YSc2InN4 (I4/mmm)

The starting structure is that of YSc3N4 (I4/mmm), with 1/3 of the Sc replaced by In in one ordered arrangement.

How was it computed?
PBEsol: plane-wave DFT (VASP), gave the structure
G0W0@PBE: many-body GW (VASP), at the PBEsol geometry
PET-MAD-S 1.6: machine-learned potential, relaxed for itself
LAK: meta-GGA DFT (VASP), at the PBEsol geometry

Computing times, on virtual CPUs of a shared server
Method | k-points | One run
PBEsol (VASP) | 7×7×7 | 2.7 min on 1 CPU
LAK (VASP) | 7×7×7 | 5.5 min on 1 CPU
HSE03 (VASP) | 4×4×4 | 11 min on 12 CPUs
G0W0@PBE (VASP) | 3×3×3 | 7.8 min on 12 CPUs
PET-MAD-S 1.6 | n/a | under 1 s on 1 CPU
One run is the wall time to compute the 8-atom cell from scratch, at fixed geometry with those k-points, plus any analysis of its bands, orbitals and charges, which differs between methods.

The G0W0@PBE gap is rough, as its k-mesh is coarse.

Where are the atoms?
Tetragonal, I4/mmm (No. 139), with a = 4.641 Å, c = 9.213 Å
N 4c (0, 1/2, 0), 4e (0, 0, 0.250)
Sc 4d (0, 1/2, 1/4)
Y 2a (0, 0, 0)
In 2b (0, 0, 1/2)

Y has 6 N at 2.30 to 2.32 Å; Sc has 6 N at 2.30 to 2.32 Å; In has 6 N at 2.30 to 2.32 Å.

What does the calculation predict?
Property | Method and value
Band gap (eV) | PBEsol gives 0.60, G0W0@PBE gives 1.59, LAK gives 1.21
Formation energy (eV/atom) | PBEsol gives −1.399, PET-MAD-S 1.6 gives −1.541
Volume per atom (Å³) | PBEsol gives 12.40, PET-MAD-S 1.6 gives 12.58
Bulk modulus (GPa) | PBEsol gives 189, PET-MAD-S 1.6 gives 182
Harmonic-mean electron mass (m_e) | PBEsol gives 0.302, LAK gives 0.373
Shear modulus (GPa) | PBEsol gives 122, PET-MAD-S 1.6 gives 122
Highest TO phonon at Γ (cm⁻¹) | PBEsol gives 538, PET-MAD-S 1.6 gives 530

In PBEsol the valence edge is mainly N p; the conduction edge is mainly Sc d.

What is known of its stability?
At 0 K, PBEsol finds no imaginary vibration at the zone centre.